Orthorhombic Ti2TaSn from first principles

This crystal was derived from Ti2VSn (Ama2) by replacing V by Ta.

Structure relaxed by r2SCAN in our DFT code. Also run on that structure: the hybrid HSE06 (our DFT code). Relaxed separately: PBEsol (our DFT code) and the machine-learned potential MACE-MPA-0.

Computing times, on virtual CPUs of a shared AMD EPYC server
Method | k-points | One run
r2SCAN (our DFT code) | 8×8×8 | 1.8 min on 1 CPU
PBEsol (our DFT code) | 8×8×8 | 65 s on 1 CPU
OFR2 (VASP) | 8×8×8 | not given
r2SCAN+SOC (our DFT code) | 8×8×8 | 90 s on 4 CPUs
HSE06 (our DFT code) | 7×7×7 | 2.1 min on 8 CPUs
MACE-MPA-0 | n/a | under 1 s on 1 CPU
One run is the wall time to compute the 8-atom cell from scratch, at fixed geometry with those k-points, plus any analysis of its bands, orbitals and charges, which differs between methods.

HSE06 tends to make a metal's bands too wide and its moments too large, so a GGA is often nearer to measurement. The density of states is a broadened average over interpolated bands, and can be 20% or more from the value at the Fermi level itself.

Property | r2SCAN | HSE06 | PBEsol | MACE-MPA-0
Formation energy (eV/atom) | −0.232 | n/a | −0.256 | −0.251
Volume per atom (Å³) | 18.09 | n/a | 17.64 | 18.10
Bulk modulus (GPa) | n/a | n/a | 142 | 130
Density of states at E_F (states/eV per atom) | 1.38 | 1.04 | 1.49 | n/a
Shear modulus (GPa) | n/a | n/a | 37 | 46
Debye temperature from elasticity (K) | n/a | n/a | 258 | 285
Highest phonon at Γ (cm⁻¹) | n/a | n/a | 294 | 262

It has no band gap in r2SCAN, and the states at the Fermi level are mainly Ti d and Ta d. It has none in HSE06 either.

At 0 K, r2SCAN finds no imaginary vibration in a supercell of 64 atoms.

The crystal is orthorhombic (Ama2). Its primitive cell in fractional coordinates:
a, b, c = 5.221, 5.266, 5.266 Å; α, β, γ = 92.15°, 90°, 90°
Ti 0 0.011 0.011
Ti 0.5 0.011 0.011
Ti 0.25 0.4943 0.7462
Ti 0.75 0.7462 0.4943
Ta 0.25 0.4751 0.249
Ta 0.75 0.249 0.4751
Sn 0.25 0.9867 0.5074
Sn 0.75 0.5074 0.9867